Crystal record: Ca3SbIBr2 (P4/mmm)

This crystal was built from Ca3AsClBr2 (P4/mmm) by replacing Cl by I, then replacing As by Sb.

Method
r2SCAN: meta-GGA DFT (our DFT code), gave the structure
HSE06: hybrid DFT (our DFT code), relaxed for itself
PBEsol: plane-wave DFT (our DFT code), relaxed for itself
r2SCAN+D3(BJ)+SOC: meta-GGA DFT (our DFT code), relaxed for itself

Computing times, on virtual CPUs of a shared AMD EPYC server
Method | k-points | One run
r2SCAN (our DFT code) | 4×4×5 | 36 s on 1 CPU
PBEsol (our DFT code) | 4×4×5 | 22 s on 1 CPU
r2SCAN+D3(BJ)+SOC (our DFT code) | 4×4×5 | 53 s on 1 CPU
rMS-RPBEl (VASP) | 4×4×5 | not given
B1WC (VASP) | 3×3×3 | not given
HSE06 (our DFT code) | 3×3×3 | 44 s on 1 CPU
One run is the wall time to compute the 7-atom cell from scratch, at fixed geometry with those k-points, plus any analysis of its bands, orbitals and charges, which differs between methods. Semilocal runs correct the energies, forces and stresses of B1WC (VASP) and HSE06 (our DFT code) for a coarse k-mesh, and a single run's time leaves them out.

The formation energy's elemental references include the Br2 molecule and the I2 molecule. The HSE06 k-mesh is coarse, which can put its gap about 0.05 eV off.

Structure
The crystal is tetragonal (P4/mmm). Its primitive cell in extended XYZ format, in Å:
7
Lattice="6.2606 0 0 0 6.2606 0 0 0 6.0717" pbc="T T T"
I 3.13 3.13 3.036
Ca 0 0 0
Ca 0 3.13 3.036
Ca 3.13 0 3.036
Sb 0 0 3.036
Br 0 3.13 0
Br 3.13 0 0

Properties
Property | r2SCAN | HSE06 | PBEsol | r2SCAN+D3(BJ)+SOC
Band gap (eV) | 1.78 | 2.24 | 1.28 | 1.55
Formation energy (eV/atom) | −1.929 | −1.797 | −1.715 | −1.983
Volume per atom (Å³) | 34.00 | 34.26 | 32.71 | 33.29
Bulk modulus (GPa) | n/a | 31 | 32 | n/a
Harmonic-mean electron mass (m_e) | 0.359 | 0.352 | 0.312 | 0.344
Harmonic-mean hole mass (m_e) | 0.35 | 0.34 | 0.28 | 0.31
Mean electronic permittivity | 4.80 | n/a | n/a | n/a
Shear modulus (GPa) | n/a | 20 | 20 | n/a
Debye temperature from elasticity (K) | n/a | 235 | 235 | n/a

In r2SCAN the gap is direct; the valence edge is mainly Sb p; the conduction edge is mainly Ca d.

Stability
At 0 K, r2SCAN finds a vibration that is very soft or unstable, though HSE06 finds no imaginary vibration at the zone centre.